Orthorhombic Ti2MoAl2 from first principles

Ti2MoAl2 was derived from Ti2VAl2 (Amm2) by replacing V by Mo.

Method
We optimised the atoms and lattice with plane-wave r2SCAN in our DFT code, keeping the symmetry. For comparison we relaxed it with PBEsol (our DFT code).

Computing times, on virtual CPUs of a shared Intel Xeon server
Method | k-points | One run
r2SCAN (our DFT code) | 14×9×9 | 1.9 min on 1 CPU
r2SCAN (VASP) | 14×9×9 | not given
PBEsol (our DFT code) | 14×9×9 | 82 s on 1 CPU
MS-PBEl (VASP) | 14×9×9 | not given
r2SCAN+rVV10 (our DFT code) | 14×9×9 | 2.1 min on 2 CPUs
HSE06 (our DFT code) | 11×7×7 | 88 s on 4 CPUs
One run is the wall time to compute the 5-atom cell from scratch, at fixed geometry with those k-points, plus any analysis of its bands, orbitals and charges, which differs between methods.

A machine-learned potential finds that this structure, once disturbed, distorts and gains at least 29 meV per atom. The plasma energy is the unscreened one, from the bands' slopes on the Fermi surface, which was sampled on a fine grid of its own, and not on the k-mesh. It is not the plasmon's energy, which is shifted by transitions between bands. Among metals that have been measured, Drude fits to optical data mostly come within 10% of such values for simple and noble metals. They are up to about 40% lower for transition metals and their compounds, and lower still for strongly correlated ones. The mean over directions is a root mean square. The product ρλ of resistivity and mean free path follows from the Fermi surface alone, which was sampled on a fine grid of its own, and not on the k-mesh. It assumes one mean free path λ for all electrons, and gives neither ρ nor λ by itself. The smaller it is, the less resistivity a thin film's or wire's surfaces add. As a guide to real films it is rough: among metals that have been measured, fits to resistivity against thickness match it for some, and are larger for most, at times tenfold. The mean over directions is a harmonic one.

Structure
The crystal is orthorhombic (Amm2). Its primitive cell in extended XYZ format, in Å:
5
Lattice="2.703 0 0 0 2.1921 6.7097 0 -2.1921 6.7097" pbc="T T T"
Al 1.351 0 5.486
Al 1.351 0 2.567
Ti 0 0 13.418
Ti 0 0 10.734
Mo 0 0 8.135

Properties
Property | r2SCAN | PBEsol
Formation energy (eV/atom) | −0.279 | −0.246
Volume per atom (Å³) | 15.90 | 15.61
Drude plasma energy (mean over directions), in eV | 3.55 | 3.49
Resistivity times mean free path, ρλ (mean over directions), in 10⁻¹⁶ Ω m² | 13.7 | 13.2

It has no band gap in r2SCAN, and the states at the Fermi level are mainly Ti d. It has none in HSE06 either.

Stability
At 0 K, PBEsol finds it unstable, with imaginary vibration at the zone centre (down to 120i cm⁻¹).